Computed properties of In5P2AsBi2 (Cm)

In5P2AsBi2 was built from In5P2AsSb2 (Cm; itself made from InP by substitution) by replacing Sb by Bi.

Method
Structure relaxed by r2SCAN in our DFT code. Relaxed separately: PBEsol (our DFT code) and the machine-learned potential PET-OMAD-S.

Computing times, on virtual CPUs of a shared Intel Xeon (Granite Rapids) server
Method | k-points | One run
r2SCAN (our DFT code) | 6×5×6 | 2.8 min on 4 CPUs
r2SCAN (VASP) | 6×5×6 | not given
PBEsol (our DFT code) | 6×5×6 | 3.3 min on 2 CPUs
r2SCAN+D3(BJ) (our DFT code) | 6×5×6 | 4.3 min on 1 CPU
HSEsol (our DFT code) | 3×3×3 | 6.6 min on 2 CPUs
PET-OMAD-S | n/a | under 1 s on 1 CPU
One run is the wall time to compute the 10-atom cell from scratch, at fixed geometry with those k-points, plus any analysis of its bands, orbitals and charges, which differs between methods.

The formation energy's elemental references include orthorhombic P.

Structure
The crystal is monoclinic (Cm). Its primitive cell in POSCAR format:
In5P2AsBi2
1.0
0 -4.4281 0
-1.7144 0 6.0541
-9.7988 2.214 -6.0375
P As In Bi
2 1 5 2
Direct
0.9007 0.6514 0.8015
0.0985 0.841 0.197
0.3002 0.0531 0.6003
0.0007 0.9659 0.0015
0.3908 0.4199 0.7817
0.8127 0.8298 0.6254
0.1954 0.1627 0.3909
0.6003 0.6214 0.2005
0.4955 0.2472 0.9909
0.7052 0.4574 0.4103

Properties
Method | Formation energy (eV/atom) | Volume per atom (Å³) | Bulk modulus (GPa)
r2SCAN | −0.209 | 30.85 | n/a
PBEsol | −0.054 | 30.39 | n/a
PET-OMAD-S | −0.059 | 30.33 | 47

It has no band gap in r2SCAN.

Stability
At 0 K, PET-OMAD-S finds no imaginary vibration in a supercell of 80 atoms.